Relaxed structures: In2SeS

Shear strain was applied to In2SeS between [1-100] and [0001]. The strain is the decrease of the right angle between them, in hundredths of a radian. Indices refer to the conventional cell of the ordered crystal (R3m). Only the atoms relaxed in the strained cells.

In2SeS (R3m), +1.12% shear strain between [1-100] and [0001], relaxed in PBE+D3(BJ) (VASP):
{"group": "Cm", "cell": {"a": 6.858, "b": 3.96, "c": 8.467, "beta": 105.02}, "sites": [["In", "2a", 0.1105, 0, 0.3336], ["In", "2a", 0.4981, 0.5, 0.9919], ["S", "2a", 0.12, 0.5, 0.8523], ["Se", "2a", 0.3291, 0.5, 0.4952]]}

In2SeS (R3m), +2.25% shear strain between [1-100] and [0001], relaxed in PBE+D3(BJ) (VASP):
{"group": "Cm", "cell": {"a": 6.859, "b": 3.96, "c": 8.443, "beta": 104.42}, "sites": [["In", "2a", 0.1095, 0, 0.3336], ["In", "2a", 0.4992, 0.5, 0.9919], ["S", "2a", 0.1229, 0.5, 0.8524], ["Se", "2a", 0.3261, 0.5, 0.4952]]}

In2SeS (R3m), +3.38% shear strain between [1-100] and [0001], relaxed in PBE+D3(BJ) (VASP):
{"group": "Cm", "cell": {"a": 6.859, "b": 3.96, "c": 8.418, "beta": 103.81}, "sites": [["In", "2a", 0.109, 0, 0.3335], ["In", "2a", 0.4998, 0.5, 0.992], ["S", "2a", 0.1253, 0.5, 0.8524], ["Se", "2a", 0.3236, 0.5, 0.4952]]}
